Relaxed structures: NaS

In NaS, every Na atom was replaced by Li or K. Each began in the structure of NaS, and the atoms and the lattice relaxed within its symmetry.

LiS (P-62m), unstable to distortion according to a learned potential, relaxed in PBE (VASP):
{"group": "P-62m", "cell": {"a": 6.842, "c": 5.013}, "sites": [["Li", "3f", 0, 0.3181, 0], ["Li", "3g", 0, 0.6514, 0.5], ["S", "2e", 0, 0, 0.2871], ["S", "4h", "1/3", "2/3", 0.2143]]}

KS (P-62m), relaxed in PBE (VASP):
{"group": "P-62m", "cell": {"a": 8.585, "c": 5.921}, "sites": [["K", "3f", 0, 0.3071, 0], ["K", "3g", 0, 0.6423, 0.5], ["S", "2e", 0, 0, 0.32], ["S", "4h", "1/3", "2/3", 0.1812]]}
